Magnetic moments of PrMn3As2 (P6/mmm)

The starting structure is that of LaRh3Si2 (Imma), with La replaced by Pr, Rh replaced by Mn, and Si replaced by As.

Method
VASP relaxed the atoms and the lattice in PBE, with PBE PAW potentials (Mn_pv, As, Pr_3), a 520 eV cutoff, Gaussian smearing of 0.1 eV and 6×6×6 k-points along the computed cell's own vectors. The spins are collinear and spin–orbit coupling is left out, so no moment has an orbital part. An atom's moment is the part within a sphere round it, so the atoms' moments needn't add up to the cell's. In a test, such moments on V to Ni lay typically 0.2 to 0.4 μB from measured ordered moments. In a test, a search of spin orders like the one below ended with antiparallel spins for three in four known antiferromagnets, and with parallel ones for seven in eight ferromagnets.

Computing times, on virtual CPUs of a shared Intel Xeon server
Method | k-points | Work | Runs | Total CPU time
PBE (VASP) | 6×6×6 | 1 cell of 12 atoms, relaxed | 7 | 7.4 h
A total includes any relaxation, mostly from another method's geometry, and further runs for band edges, spin states, other properties or references, whose cells and meshes can differ.

The 4f electrons of Pr are frozen in the core, as in Pr³⁺, so no computed moment includes theirs. By Hund's rules the free ion has 3.2 μB, from spin and orbit together, and a crystal's field can lower that. The PBE formation energy is against the pure elements, each relaxed by the same method, and has no fitted corrections. In a test on known compounds, such values lay typically 0.05 eV per atom from measured enthalpies, and over 0.18 in one case of ten. It doesn't show whether the crystal is stable against other compounds.

Structure
The crystal is hexagonal (P6/mmm). Its 12-atom cell in POSCAR format:
PrMn3As2
1.0
-3.8327 4.715 2.7222
3.8327 -4.715 2.7222
3.8327 4.715 -2.7222
Mn As Pr
6 4 2
Direct
0.5 0.25 0.75
0 0.25 0.25
0.5 0.75 0.25
0 0.75 0.75
0.5 0 0
0.5 0.5 0.5
0.3333 0.25 0.0833
0.6667 0.75 0.9167
0.3333 0.75 0.5833
0.6667 0.25 0.4167
0 0.75 0.25
0 0.25 0.75

Spin moments in μB, without the 4f electrons of Pr, in the same order of atoms:
PBE: 2.06 2.06 2.06 2.06 2.06 2.06 −0.09 −0.09 −0.09 −0.09 −0.20 −0.20

Results
Property | Method and value
Net spin moment of the 12-atom cell, without the 4f electrons of Pr | PBE gives 11.27 μB
Formation energy | PBE gives −0.357 eV/atom
Volume | PBE gives 16.40 Å³ per atom

In PBE the state given has parallel spins, and no gap or one of under 0.1 eV. Its spins started with sizes of 4 μB on Mn. The crystal was first relaxed from a start with parallel spins, and two other patterns of signs were then tried at that geometry. The first state is the one given. The nearest other had antiparallel spins that cancel, and lay 3 meV per atom of Mn above it. So small a difference leaves the true order open. The relaxation kept the symmetry of the atoms and their starting spins. Any distortions of under 0.02 Å were then averaged out. The crystal started in the space group Imma and ended in P6/mmm.